Orthorhombic LiFeSbO4 from first principles

The starting structure is Materials Project mp-774920.

VASP relaxed the atoms and the lattice in PBE+U, with PBE PAW potentials (Li_sv, O, Fe_pv, Sb), a 520 eV cutoff, Gaussian smearing of 0.05 eV, U = 5.3 eV on Fe d and 5×5×5 k-points along the computed cell's own vectors. r2SCAN was run once at that geometry, with no U, from the same starting spins. The spins are collinear and spin–orbit coupling is left out, so no moment has an orbital part. An atom's moment is the part within a sphere round it, so the atoms' moments needn't add up to the cell's. In a test, such moments on V to Ni lay typically 0.2 to 0.4 μB from measured ordered moments. In a test, a search of spin orders like the one below ended with antiparallel spins for three in four known antiferromagnets, and with parallel ones for seven in eight ferromagnets.

Computing times, on virtual CPUs of a shared server
Method | k-points | Work | Runs | Total CPU time
PBE+U (VASP) | 5×5×5 | 1 cell of 14 atoms, relaxed | 9 | 4.9 h
r2SCAN (VASP) | 5×5×5 | 1 cell of 14 atoms, fixed geometry | 1 | 50 min
A total includes any relaxation, mostly from another method's geometry, and further runs for band edges, spin states, other properties or references, whose cells and meshes can differ.

The PBE+U formation energy is against the pure elements, each relaxed by the same method but with no U on Fe. It includes the fitted corrections of Wang et al. (2021) that the Materials Project uses: −0.687 eV for each O and −2.256 eV for each Fe. In a test on known compounds, such values lay typically 0.05 eV per atom from measured enthalpies, and over 0.18 in one case of ten. It doesn't show whether the crystal is stable against other compounds.

The crystal is orthorhombic (Imma). Its 14-atom cell in JSON:
{"lattice_angstrom": [[-3.038, 3.1102, 4.5018], [3.038, -3.1102, 4.5018], [3.038, 3.1102, -4.5018]], "species": ["Li", "Li", "O", "O", "O", "O", "O", "O", "O", "O", "Fe", "Fe", "Sb", "Sb"], "fractional": [[0.5995, 0.8495, 0.75], [0.4005, 0.1505, 0.25], [0.7507, 0.7266, 0.4759], [0.7507, 0.2748, 0.0241], [0.2493, 0.7252, 0.9759], [0.2493, 0.2734, 0.5241], [0.2058, 0.7195, 0.4863], [0.7332, 0.7195, 0.0137], [0.7942, 0.2805, 0.5137], [0.2668, 0.2805, 0.9863], [0.0, 0.0, 0.5], [0.0, 0.5, 0.0], [0.0, 0.5, 0.5], [0.5, 0.5, 0.0]]}

Spin moments in μB, in the same order of atoms:
PBE+U: 0.00 0.00 0.02 −0.02 −0.02 0.02 0.00 0.00 0.00 0.00 3.74 −3.74 0.00 0.00
r2SCAN: 0.00 0.00 0.06 −0.06 −0.06 0.06 0.00 0.00 0.00 0.00 3.73 −3.73 0.00 0.00

Property | Method and value
Net spin moment of the 14-atom cell | PBE+U gives 0.00 μB, r2SCAN gives 0.00 μB
Formation energy | PBE+U gives −1.956 eV/atom
Volume | PBE+U gives 12.15 Å³ per atom

In PBE+U the state given has antiparallel spins that cancel, and a gap at the computed k-points. Its spins started with sizes of 5 μB on Fe. The crystal was first relaxed from a start with parallel spins, and two other patterns of signs were then tried at that geometry. The lower lay 2 meV per atom of Fe below the first state, so it was relaxed in its turn and is the one given. The first had parallel spins, with a net moment of 8.00 μB for this cell. So small a difference leaves the true order open. The relaxation kept the symmetry of the atoms and their starting spins. Any distortions of under 0.02 Å were then averaged out.